Relaxed structures: NbRu3

In NbRu3, one Nb atom in 8 was replaced by Rh or Gd. All runs used one cell of 32 atoms, in which the atoms and the lattice relaxed.

Rh substituting for Nb in NbRu3 (Pm-3m), 1 in 8, relaxed in PBEsol:
{"group": "Pm-3m", "cell": {"a": 7.685}, "sites": [["Nb", "1b", 0.5, 0.5, 0.5], ["Nb", "3c", 0, 0.5, 0.5], ["Nb", "3d", 0, 0, 0.5], ["Rh", "1a", 0, 0, 0], ["Ru", "12i", 0, 0.2457, 0.2457], ["Ru", "12j", 0.2497, 0.2497, 0.5]]}

Rh substituting for Nb in NbRu3 (Pm-3m), 1 in 8, relaxed in r2SCAN:
{"group": "Pm-3m", "cell": {"a": 7.725}, "sites": [["Nb", "1b", 0.5, 0.5, 0.5], ["Nb", "3c", 0, 0.5, 0.5], ["Nb", "3d", 0, 0, 0.5], ["Rh", "1a", 0, 0, 0], ["Ru", "12i", 0, 0.2453, 0.2453], ["Ru", "12j", 0.2497, 0.2497, 0.5]]}

Gd substituting for Nb in NbRu3 (Pm-3m), 1 in 8, spin-polarized, relaxed in PBEsol:
{"group": "Pm-3m", "cell": {"a": 7.742}, "sites": [["Gd", "1a", 0, 0, 0], ["Nb", "1b", 0.5, 0.5, 0.5], ["Nb", "3c", 0, 0.5, 0.5], ["Nb", "3d", 0, 0, 0.5], ["Ru", "12i", 0, 0.2586, 0.2586], ["Ru", "12j", 0.2494, 0.2494, 0.5]]}

Gd substituting for Nb in NbRu3 (Pm-3m), 1 in 8, spin-polarized, relaxed in r2SCAN:
{"group": "Pm-3m", "cell": {"a": 7.787}, "sites": [["Gd", "1a", 0, 0, 0], ["Nb", "1b", 0.5, 0.5, 0.5], ["Nb", "3c", 0, 0.5, 0.5], ["Nb", "3d", 0, 0, 0.5], ["Ru", "12i", 0, 0.2595, 0.2595], ["Ru", "12j", 0.2495, 0.2495, 0.5]]}
